Crystal record: AuInAsBr (P3m1)

This crystal was modelled from AuInAsI (P3m1; itself made from CdSe by substitution) by replacing I by Br.

Method
Structure relaxed by PBE+D3(BJ) in the program Quantum ESPRESSO.

Computing times, on virtual CPUs of a shared server
Method | k-points | One run
PBE+D3(BJ) (Quantum ESPRESSO) | 10×10×5 | 1.9 min on 4 CPUs
rSCAN (VASP) | 10×10×5 | not given
One run is the wall time to compute the 4-atom cell from scratch, at fixed geometry with those k-points, plus any analysis of its bands, orbitals and charges, which differs between methods.

A machine-learned potential finds that this structure, once disturbed, distorts and gains at least 149 meV per atom. The density of states is a broadened average over interpolated bands, and can be 20% or more from the value at the Fermi level itself. The formation energy's elemental references include the Br2 molecule. The Fermi velocity is from interpolated bands, which at times puts it 10 to 20% too low.

Structure
data_AuInAsBr
_symmetry_space_group_name_H-M 'P3m1'
_symmetry_Int_Tables_number 156
_cell_length_a 4.345
_cell_length_b 4.345
_cell_length_c 7.382
_cell_angle_alpha 90
_cell_angle_beta 90
_cell_angle_gamma 120
loop_
_atom_site_label
_atom_site_fract_x
_atom_site_fract_y
_atom_site_fract_z
As1 0.3333 0.6667 0.9217
In1 0.3333 0.6667 0.5638
Br1 0 0 0.3634
Au1 0 0 0.9028

Properties
Method | Formation energy (eV/atom) | Volume per atom (Å³) | Density of states at E_F (states/eV per atom) | Mean Fermi velocity (10⁵ m/s)
PBE+D3(BJ) | −0.080 | 30.18 | 0.50 | 3.5

It has no band gap in PBE+D3(BJ).